Relaxed structures: GdSc4

In GdSc4, every Gd atom was replaced by La, Tb or Lu. Each began in the structure of GdSc4, and the atoms and the lattice relaxed within its symmetry.

GdSc4 (I4/mmm), spin-polarized, relaxed in PBEsol:
{"group": "I4/mmm", "cell": {"a": 3.277, "c": 23.07}, "sites": [["Gd", "2a", 0, 0, 0], ["Sc", "4e", 0, 0, 0.2015], ["Sc", "4e", 0, 0, 0.3955]]}

GdSc4 (started in I4/mmm), spin-polarized, relaxed in r2SCAN:
{"group": "Fmmm", "cell": {"a": 4.699, "b": 4.702, "c": 23.98}, "sites": [["Gd", "4a", 0, 0, 0], ["Sc", "8i", 0, 0, 0.202], ["Sc", "8i", 0, 0, 0.395]]}

GdSc4 (started in I4/mmm), spin-polarized, relaxed in HSE06 (doubtful):
{"group": "Cmmm", "cell": {"a": 4.749, "b": 24.008, "c": 4.743}, "sites": [["Gd", "2a", 0, 0, 0], ["Gd", "2c", 0, 0.5, 0.5], ["Sc", "4i", 0, 0.201, 0], ["Sc", "4i", 0, 0.3928, 0], ["Sc", "4j", 0, 0.1072, 0.5], ["Sc", "4j", 0, 0.2983, 0.5]]}

GdSc4 (started in I4/mmm), spin-polarized, relaxed in HISS (doubtful):
{"group": "Cmmm", "cell": {"a": 4.776, "b": 24.055, "c": 4.764}, "sites": [["Gd", "2a", 0, 0, 0], ["Gd", "2c", 0, 0.5, 0.5], ["Sc", "4i", 0, 0.2014, 0], ["Sc", "4i", 0, 0.3918, 0], ["Sc", "4j", 0, 0.1082, 0.5], ["Sc", "4j", 0, 0.2979, 0.5]]}

LaSc4 (I4/mmm), relaxed in r2SCAN:
{"group": "I4/mmm", "cell": {"a": 3.407, "c": 23.514}, "sites": [["La", "2a", 0, 0, 0], ["Sc", "4e", 0, 0, 0.2033], ["Sc", "4e", 0, 0, 0.3901]]}

LuSc4 (I4/mmm), relaxed in r2SCAN:
{"group": "I4/mmm", "cell": {"a": 3.328, "c": 23.335}, "sites": [["Lu", "2a", 0, 0, 0], ["Sc", "4e", 0, 0, 0.2008], ["Sc", "4e", 0, 0, 0.3968]]}

LuSc4 (I4/mmm), relaxed in HSE06:
{"group": "I4/mmm", "cell": {"a": 3.403, "c": 22.852}, "sites": [["Lu", "2a", 0, 0, 0], ["Sc", "4e", 0, 0, 0.2012], ["Sc", "4e", 0, 0, 0.3947]]}
